Crystal record: W2Ag4CuNi (P4/nmm)

W2Ag4CuNi was modelled from WRh2Cu (I4/mmm) by making a 2 + 2 superlattice of Cu and Ni (001) planes, then replacing Rh by Ag.

Structure relaxed by r2SCAN in the program VASP. Relaxed separately: PBEsol (VASP) and the machine-learned potential MACE-MPA-0.

Computing times, on virtual CPUs of a shared Intel Xeon server
Method | k-points | One run
r2SCAN (VASP) | 9×9×2 | not given
r2SCAN (GPAW) | 9×9×2 | 12 min on 8 CPUs
PBEsol (VASP) | 9×9×2 | not given
MACE-MPA-0 | n/a | under 1 s on 1 CPU
One run is the wall time to compute the 16-atom cell from scratch, at fixed geometry with those k-points, plus any analysis of its bands, orbitals and charges, which differs between methods.

The properties listed below are for a state with no moment on Ni. The density of states is a broadened average over interpolated bands, and can be 20% or more from the value at the Fermi level itself.

The crystal is tetragonal, P4/nmm (No. 129, origin choice 1), with a = 3.905 Å, c = 15.900 Å. Its sites are Ni 2c (1/2, 0, 0.3751); Cu 2c (0, 1/2, 0.1250); Ag 2b (0, 0, 1/2), 2a (0, 0, 0), 4f (0, 0, 0.2508); W 2c (0, 1/2, 0.3754), 2c (1/2, 0, 0.1254).

Property | r2SCAN | PBEsol | MACE-MPA-0
Formation energy (eV/atom) | 0.837 | 0.730 | 0.748
Volume per atom (Å³) | 15.15 | 14.82 | 15.49
Density of states within 0.4 eV of E_F (states/eV per atom) | 0.98 | 1.00 | n/a

It has no band gap in r2SCAN.

At 0 K, MACE-MPA-0 finds it unstable, with imaginary vibration at the zone centre (down to 39i cm⁻¹). In r2SCAN it is unstable against its elements.